Relaxed structures: MgZn4O5

Biaxial strain was applied to MgZn4O5 in the (110) plane. Positive strain is tensile. Indices refer to the conventional cell of the ordered crystal (I-4m2). On the cubic axes of the simpler crystal in which Mg and Zn aren't told apart, (110) is of the type {100}. The atoms and the rest of the lattice relaxed, so that the only stress is the imposed one.

MgZn4O5 (I-4m2), +1% biaxial strain in the (110) plane, relaxed in PBEsol (VASP):
{"group": "F222", "cell": {"a": 4.504, "b": 4.621, "c": 22.864}, "sites": [["Mg", "4b", 0, 0, 0.5], ["O", "4d", 0.25, 0.25, 0.75], ["O", "8h", 0.25, 0.25, 0.1499], ["O", "8h", 0.25, 0.25, 0.5494], ["Zn", "8g", 0, 0, 0.0997], ["Zn", "8g", 0, 0, 0.3001]]}

MgZn4O5 (I-4m2), +2% biaxial strain in the (110) plane, relaxed in PBEsol (VASP):
{"group": "F222", "cell": {"a": 4.431, "b": 4.666, "c": 23.091}, "sites": [["Mg", "4b", 0, 0, 0.5], ["O", "4d", 0.25, 0.25, 0.75], ["O", "8h", 0.25, 0.25, 0.1499], ["O", "8h", 0.25, 0.25, 0.5494], ["Zn", "8g", 0, 0, 0.0998], ["Zn", "8g", 0, 0, 0.3]]}

MgZn4O5 (I-4m2), +3% biaxial strain in the (110) plane, relaxed in PBEsol (VASP):
{"group": "F222", "cell": {"a": 4.356, "b": 4.712, "c": 23.317}, "sites": [["Mg", "4b", 0, 0, 0.5], ["O", "4d", 0.25, 0.25, 0.75], ["O", "8h", 0.25, 0.25, 0.15], ["O", "8h", 0.25, 0.25, 0.5494], ["Zn", "8g", 0, 0, 0.0998], ["Zn", "8g", 0, 0, 0.3]]}

MgZn4O5 (I-4m2), +3% biaxial strain in the (110) plane, other dimensions held, relaxed in PBEsol (VASP):
{"group": "F222", "cell": {"a": 4.575, "b": 4.712, "c": 23.317}, "sites": [["Mg", "4b", 0, 0, 0.5], ["O", "4d", 0.25, 0.25, 0.75], ["O", "8h", 0.25, 0.25, 0.1501], ["O", "8h", 0.25, 0.25, 0.5496], ["Zn", "8g", 0, 0, 0.1], ["Zn", "8g", 0, 0, 0.3]]}
